Relaxed structures: SiO2

In SiO2, one Si atom in 12 (site 1 of 2) was replaced by B, Al or Ga. All runs used one cell of 36 atoms, in which the atoms and the lattice relaxed.

SiO2 (P43212), relaxed in r2SCAN:
{"group": "P4_32_12", "cell": {"a": 7.517, "c": 8.855}, "sites": [["O", "8b", 0.0478, 0.3794, 0.3865], ["O", "8b", 0.1137, 0.8747, 0.0407], ["O", "8b", 0.1376, 0.1958, 0.1454], ["Si", "4a", 0.0805, 0.0805, 0], ["Si", "8b", 0.1225, 0.6702, 0.9881]]}

B substituting for Si (site 1 of 2) in SiO2 (P43212), 1 in 12, spin-polarized, relaxed in r2SCAN:
{"group": "C2", "cell": {"a": 10.414, "b": 10.523, "c": 8.427, "beta": 90.96}, "sites": [["B", "2a", 0, 0.9069, 0], ["O", "4c", 0.0054, 0.3967, 0.1925], ["O", "4c", 0.0181, 0.6359, 0.7211], ["O", "4c", 0.0268, 0.1803, 0.3481], ["O", "4c", 0.0624, 0.8368, 0.1206], ["O", "4c", 0.0873, 0.0044, 0.9296], ["O", "4c", 0.1217, 0.0036, 0.5405], ["O", "4c", 0.1441, 0.2178, 0.0754], ["O", "4c", 0.1527, 0.4584, 0.5801], ["O", "4c", 0.1636, 0.782, 0.3977], ["O", "4c", 0.2064, 0.5179, 0.8769], ["O", "4c", 0.212, 0.6344, 0.1558], ["O", "4c", 0.2274, 0.3343, 0.3293], ["Si", "2b", 0, 0.0918, 0.5], ["Si", "4c", 0.0923, 0.5033, 0.7459], ["Si", "4c", 0.1002, 0.2821, 0.2394], ["Si", "4c", 0.1035, 0.7241, 0.2355], ["Si", "4c", 0.2068, 0.0945, 0.996], ["Si", "4c", 0.2245, 0.8944, 0.5041]]}

B substituting for Si (site 1 of 2) in SiO2 (P43212), 1 in 12, spin-polarized, relaxed in PBEsol:
{"group": "C2", "cell": {"a": 10.479, "b": 10.458, "c": 9.099, "beta": 90.69}, "sites": [["B", "2a", 0, 0.9308, 0], ["O", "4c", 0.01, 0.6369, 0.7404], ["O", "4c", 0.0124, 0.1698, 0.3549], ["O", "4c", 0.0247, 0.3897, 0.2123], ["O", "4c", 0.0371, 0.855, 0.125], ["O", "4c", 0.1016, 0.018, 0.953], ["O", "4c", 0.1249, 0.9927, 0.5233], ["O", "4c", 0.1516, 0.4696, 0.6016], ["O", "4c", 0.1715, 0.7875, 0.3577], ["O", "4c", 0.1727, 0.2051, 0.1334], ["O", "4c", 0.182, 0.4991, 0.8898], ["O", "4c", 0.2043, 0.6624, 0.1114], ["O", "4c", 0.2181, 0.3157, 0.3856], ["Si", "2b", 0, 0.0805, 0.5], ["Si", "4c", 0.0794, 0.4994, 0.7543], ["Si", "4c", 0.1003, 0.7366, 0.2103], ["Si", "4c", 0.1064, 0.27, 0.2739], ["Si", "4c", 0.2225, 0.0958, 0.0231], ["Si", "4c", 0.2309, 0.8912, 0.4707]]}

Al substituting for Si (site 1 of 2) in SiO2 (P43212), 1 in 12, spin-polarized, relaxed in r2SCAN:
{"group": "C2", "cell": {"a": 10.656, "b": 10.669, "c": 8.701, "beta": 91.35}, "sites": [["Al", "2a", 0, 0.0858, 0], ["O", "4c", 0.0021, 0.6276, 0.8059], ["O", "4c", 0.0101, 0.3966, 0.6984], ["O", "4c", 0.0268, 0.1767, 0.8383], ["O", "4c", 0.0348, 0.8326, 0.6471], ["O", "4c", 0.1182, 0.0031, 0.4546], ["O", "4c", 0.1318, 0.9937, 0.0277], ["O", "4c", 0.1414, 0.4555, 0.0771], ["O", "4c", 0.1534, 0.224, 0.5839], ["O", "4c", 0.1852, 0.7812, 0.8817], ["O", "4c", 0.1888, 0.536, 0.3585], ["O", "4c", 0.1976, 0.6456, 0.6306], ["O", "4c", 0.2215, 0.3258, 0.8442], ["Si", "2b", 0, 0.918, 0.5], ["Si", "4c", 0.0796, 0.5044, 0.2335], ["Si", "4c", 0.1006, 0.2799, 0.742], ["Si", "4c", 0.1058, 0.7221, 0.7404], ["Si", "4c", 0.2219, 0.1026, 0.5135], ["Si", "4c", 0.2359, 0.8907, 0.9951]]}

Al substituting for Si (site 1 of 2) in SiO2 (P43212), 1 in 12, spin-polarized, relaxed in PBEsol:
{"group": "C2", "cell": {"a": 10.602, "b": 10.734, "c": 9.116, "beta": 90.87}, "sites": [["Al", "2a", 0, 0.0808, 0], ["O", "4c", 0.0071, 0.6316, 0.7927], ["O", "4c", 0.0155, 0.1763, 0.8462], ["O", "4c", 0.0241, 0.8399, 0.6438], ["O", "4c", 0.0296, 0.3959, 0.7111], ["O", "4c", 0.1219, 0.0115, 0.468], ["O", "4c", 0.1328, 0.9875, 0.0103], ["O", "4c", 0.1358, 0.461, 0.0871], ["O", "4c", 0.1715, 0.2153, 0.6228], ["O", "4c", 0.1732, 0.5201, 0.3669], ["O", "4c", 0.1929, 0.6597, 0.6051], ["O", "4c", 0.193, 0.7873, 0.8511], ["O", "4c", 0.2204, 0.3134, 0.8801], ["Si", "2b", 0, 0.9258, 0.5], ["Si", "4c", 0.0681, 0.5027, 0.2378], ["Si", "4c", 0.1051, 0.7298, 0.7222], ["Si", "4c", 0.1071, 0.274, 0.7668], ["Si", "4c", 0.232, 0.1019, 0.531], ["Si", "4c", 0.2398, 0.8886, 0.972]]}

Ga substituting for Si (site 1 of 2) in SiO2 (P43212), 1 in 12, spin-polarized, relaxed in r2SCAN:
{"group": "C2", "cell": {"a": 10.657, "b": 10.662, "c": 8.848, "beta": 91.46}, "sites": [["Ga", "2a", 0, 0.0829, 0], ["O", "4c", 0.0037, 0.6305, 0.8023], ["O", "4c", 0.0176, 0.3989, 0.7008], ["O", "4c", 0.018, 0.1742, 0.8288], ["O", "4c", 0.0311, 0.8363, 0.6457], ["O", "4c", 0.1194, 0.0075, 0.4599], ["O", "4c", 0.1358, 0.4554, 0.0799], ["O", "4c", 0.1396, 0.9902, 0.0298], ["O", "4c", 0.1608, 0.2252, 0.5931], ["O", "4c", 0.1857, 0.5322, 0.3572], ["O", "4c", 0.1896, 0.7841, 0.8679], ["O", "4c", 0.1927, 0.6486, 0.62], ["O", "4c", 0.2171, 0.3151, 0.8601], ["Si", "2b", 0, 0.9224, 0.5], ["Si", "4c", 0.0751, 0.5048, 0.2341], ["Si", "4c", 0.1013, 0.2778, 0.7463], ["Si", "4c", 0.1052, 0.7251, 0.7331], ["Si", "4c", 0.2259, 0.1036, 0.5197], ["Si", "4c", 0.241, 0.8879, 0.9863]]}

Ga substituting for Si (site 1 of 2) in SiO2 (P43212), 1 in 12, spin-polarized, relaxed in PBEsol:
{"group": "C2", "cell": {"a": 10.655, "b": 10.677, "c": 9.164, "beta": 91.1}, "sites": [["Ga", "2a", 0, 0.0786, 0], ["O", "4c", 0.0059, 0.633, 0.7905], ["O", "4c", 0.0137, 0.1714, 0.8346], ["O", "4c", 0.0239, 0.8429, 0.6429], ["O", "4c", 0.0312, 0.3962, 0.7114], ["O", "4c", 0.1216, 0.0155, 0.4684], ["O", "4c", 0.1349, 0.4604, 0.0898], ["O", "4c", 0.1405, 0.9861, 0.0232], ["O", "4c", 0.1729, 0.5186, 0.3682], ["O", "4c", 0.1774, 0.2192, 0.6227], ["O", "4c", 0.1904, 0.6598, 0.6045], ["O", "4c", 0.1912, 0.7895, 0.8486], ["O", "4c", 0.2154, 0.3063, 0.8867], ["Si", "2b", 0, 0.9296, 0.5], ["Si", "4c", 0.0679, 0.5026, 0.2394], ["Si", "4c", 0.1038, 0.7312, 0.7204], ["Si", "4c", 0.1073, 0.2723, 0.7649], ["Si", "4c", 0.2338, 0.1035, 0.5308], ["Si", "4c", 0.2424, 0.8873, 0.9706]]}
